Relaxed structures: Al5S6

In Al5S6, a fraction x of the Al atoms was replaced by Y. Every composition used one cell of 11 atoms with 5 of these sites, and the atoms and the lattice relaxed.

Y2Al3S6 (C2), unstable to distortion according to a learned potential, relaxed in PBEsol (VASP):
{"group": "C2", "cell": {"a": 6.419, "b": 10.763, "c": 6.579, "beta": 106.78}, "sites": [["Al", "2a", 0, 0.336, 0], ["Al", "2a", 0, 0.6699, 0], ["Al", "2b", 0, 0.8411, 0.5], ["S", "4c", 0.1911, 0.5086, 0.2111], ["S", "4c", 0.2464, 0.1899, 0.2354], ["S", "4c", 0.2496, 0.3145, 0.7746], ["Y", "2a", 0, 0.9977, 0], ["Y", "2b", 0, 0.1295, 0.5]]}

Y3Al2S6 (C2/m), relaxed in PBEsol (VASP):
{"group": "C2/m", "cell": {"a": 6.29, "b": 11.158, "c": 6.532, "beta": 107.76}, "sites": [["Al", "4g", 0, 0.3353, 0], ["S", "4i", 0.2015, 0.5, 0.2318], ["S", "8j", 0.2447, 0.1857, 0.2215], ["Y", "2a", 0, 0, 0], ["Y", "4h", 0, 0.1551, 0.5]]}

Y4AlS6 (C2), relaxed in PBEsol (VASP):
{"group": "C2", "cell": {"a": 6.626, "b": 11.362, "c": 6.56, "beta": 108.66}, "sites": [["Al", "2a", 0, 0.664, 0], ["S", "4c", 0.2262, 0.8172, 0.2267], ["S", "4c", 0.2356, 0.5109, 0.2452], ["S", "4c", 0.2362, 0.6692, 0.762], ["Y", "2a", 0, 0.0012, 0], ["Y", "2a", 0, 0.3371, 0], ["Y", "2b", 0, 0.165, 0.5], ["Y", "2b", 0, 0.838, 0.5]]}
